Relaxed structures: Ca2GaSi

Films of Ca2GaSi with (010) faces were cut to different thicknesses. Each has the bulk's composition, and bare surfaces. Indices refer to the conventional cell of the ordered crystal (Amm2). The in-plane lattice was held at the bulk's, and all atoms relaxed.

Ca2GaSi (Amm2), relaxed in r2SCAN (VASP):
{"group": "Amm2", "cell": {"a": 4.085, "b": 4.445, "c": 11.029}, "sites": [["Ca", "2a", 0, 0, 0], ["Ca", "2b", 0.5, 0, 0.7189], ["Ga", "2a", 0, 0, 0.2937], ["Si", "2b", 0.5, 0, 0.4285]]}

The (010) surface of Ca2GaSi (Amm2), 4.4 Å film, relaxed in r2SCAN (VASP):
8
Lattice="11.028 0 0 0 4.0856 0 0 0 15.1934" pbc="T T F"
Ca 6.311 0 5.929
Ca 1.556 2.043 6.402
Si 4.614 2.043 7.03
Ga 3.411 0 7.499
Ga 8.925 0 7.694
Si 10.128 2.043 8.163
Ca 7.07 2.043 8.791
Ca 0.797 0 9.265

The (010) surface of Ca2GaSi (Amm2), 4.4 Å film, relaxed in PBEsol (VASP):
8
Lattice="10.9406 0 0 0 4.0532 0 0 0 15.1934" pbc="T T F"
Ca 6.258 0 5.939
Ca 1.544 2.027 6.435
Si 4.583 2.027 7.028
Ga 3.381 0 7.534
Ga 8.851 0 7.66
Si 10.053 2.027 8.165
Ca 7.014 2.027 8.758
Ca 0.788 0 9.254

The (010) surface of Ca2GaSi (Amm2), 6.6 Å film, relaxed in r2SCAN (VASP):
12
Lattice="11.028 0 0 0 4.0856 0 0 0 17.3867" pbc="T T F"
Ga 8.864 0 6.525
Ca 2.268 2.043 6.5
Ca 5.599 0 6.582
Si 10.192 2.043 6.554
Ca 0.049 0 8.693
Ga 3.197 0 8.693
Si 4.728 2.043 8.693
Ca 7.914 2.043 8.693
Ca 5.599 0 10.805
Si 10.192 2.043 10.832
Ga 8.864 0 10.862
Ca 2.268 2.043 10.887

The (010) surface of Ca2GaSi (Amm2), 6.6 Å film, relaxed in PBEsol (VASP):
12
Lattice="10.9406 0 0 0 4.0532 0 0 0 17.3867" pbc="T T F"
Ga 8.78 0 6.537
Ca 2.253 2.027 6.538
Ca 5.557 0 6.602
Si 10.118 2.027 6.582
Ca 0.046 0 8.693
Ga 3.171 0 8.693
Si 4.699 2.027 8.693
Ca 7.85 2.027 8.693
Ca 5.557 0 10.785
Ga 8.78 0 10.849
Ca 2.253 2.027 10.849
Si 10.118 2.027 10.805

The (010) surface of Ca2GaSi (Amm2), 8.8 Å film, relaxed in r2SCAN (VASP):
16
Lattice="11.028 0 0 0 4.0856 0 0 0 19.5801" pbc="T T F"
Ca 5.676 0 6.507
Ca 2.187 2.043 6.483
Ga 8.866 0 6.615
Si 10.203 2.043 6.728
Ga 3.214 0 8.493
Si 4.732 2.043 8.48
Ca 7.939 2.043 8.775
Ca 11.025 0 8.854
Ca 5.511 0 10.726
Ca 2.425 2.043 10.805
Ga 8.728 0 11.087
Si 10.246 2.043 11.1
Si 4.689 2.043 12.852
Ga 3.352 0 12.966
Ca 0.162 0 13.073
Ca 7.701 2.043 13.098

The (010) surface of Ca2GaSi (Amm2), 8.8 Å film, relaxed in PBEsol (VASP):
16
Lattice="10.9406 0 0 0 4.0532 0 0 0 19.5801" pbc="T T F"
Ca 5.629 0 6.544
Ca 2.176 2.027 6.528
Ga 8.783 0 6.653
Si 10.135 2.027 6.779
Ga 3.182 0 8.515
Si 4.698 2.027 8.495
Ca 7.865 2.027 8.784
Ca 0.005 0 8.866
Ca 5.475 0 10.714
Ca 2.395 2.027 10.796
Ga 8.652 0 11.065
Si 10.168 2.027 11.085
Si 4.665 2.027 12.801
Ga 3.313 0 12.927
Ca 0.159 0 13.036
Ca 7.646 2.027 13.052
